Relaxed structures: LiPO2H2

In LiPO2H2, every Li atom was replaced by Cu or Ag. Each began in the structure of LiPO2H2, and the atoms and the lattice relaxed within its symmetry.

LiPO2H2 (C2/m), relaxed in PBE+D3(BJ) (VASP):
{"group": "C2/m", "cell": {"a": 9.44, "b": 5.25, "c": 6.189, "beta": 110.12}, "sites": [["H", "8j", 0.1443, 0.2126, 0.561], ["Li", "4g", 0, 0.2502, 0], ["O", "4i", 0.0939, 0, 0.8667], ["O", "4i", 0.1409, 0.5, 0.1809], ["P", "4i", 0.1881, 0, 0.7109]]}
